Relaxed structures: CuInSi2O6

In CuInSi2O6, every Si atom was replaced by Ge or Sn. Each began in the structure of CuInSi2O6, and the atoms and the lattice relaxed within its symmetry.

CuInSi2O6 (R3), relaxed in PBEsol (GPAW):
{"group": "R3", "cell": {"a": 4.825, "c": 14.645}, "sites": [["Cu", "3a", 0, 0, 0.3932], ["In", "3a", 0, 0, 0.6394], ["O", "9b", 0.0085, 0.3976, 0.4269], ["O", "9b", 0.0441, 0.7061, 0.8972], ["Si", "3a", 0, 0, 0.1594], ["Si", "3a", 0, 0, 0.8358]]}

CuInGe2O6 (R3), relaxed in PBEsol (GPAW):
{"group": "R3", "cell": {"a": 5.064, "c": 14.607}, "sites": [["Cu", "3a", 0, 0, 0.5982], ["Ge", "3a", 0, 0, 0.1616], ["Ge", "3a", 0, 0, 0.8436], ["In", "3a", 0, 0, 0.3623], ["O", "9b", 0.0094, 0.636, 0.4322], ["O", "9b", 0.0577, 0.3477, 0.9125]]}

CuInSn2O6 (R3), relaxed in r2SCAN (VASP):
{"group": "R3", "cell": {"a": 5.405, "c": 14.733}, "sites": [["Cu", "3a", 0, 0, 0.4001], ["In", "3a", 0, 0, 0.6394], ["O", "9b", 0.0244, 0.3843, 0.4163], ["O", "9b", 0.0253, 0.6738, 0.9048], ["Sn", "3a", 0, 0, 0.1519], ["Sn", "3a", 0, 0, 0.8453]]}

CuInSn2O6 (R3), relaxed in PBEsol (GPAW):
{"group": "R3", "cell": {"a": 5.399, "c": 14.659}, "sites": [["Cu", "3a", 0, 0, 0.4015], ["In", "3a", 0, 0, 0.6383], ["O", "9b", 0.0237, 0.3081, 0.749], ["O", "9b", 0.0276, 0.6755, 0.9055], ["Sn", "3a", 0, 0, 0.1515], ["Sn", "3a", 0, 0, 0.8453]]}

CuInGe2O6 (R3), held on the lattice of CuInSi2O6, relaxed in r2SCAN (VASP):
{"group": "R3", "cell": {"a": 4.802, "c": 14.683}, "sites": [["Cu", "3a", 0, 0, 0.6219], ["Ge", "3a", 0, 0, 0.1606], ["Ge", "3a", 0, 0, 0.8419], ["In", "3a", 0, 0, 0.3561], ["O", "9b", 0.0095, 0.6374, 0.4302], ["O", "9b", 0.0532, 0.3437, 0.9097]]}

CuInGe2O6 (R3), held on the lattice of CuInSi2O6, relaxed in PBEsol (GPAW):
{"group": "R3", "cell": {"a": 4.825, "c": 14.644}, "sites": [["Cu", "3a", 0, 0, 0.3827], ["Ge", "3a", 0, 0, 0.1581], ["Ge", "3a", 0, 0, 0.8389], ["In", "3a", 0, 0, 0.6426], ["O", "9b", 0.0111, 0.3879, 0.422], ["O", "9b", 0.0403, 0.6967, 0.9039]]}
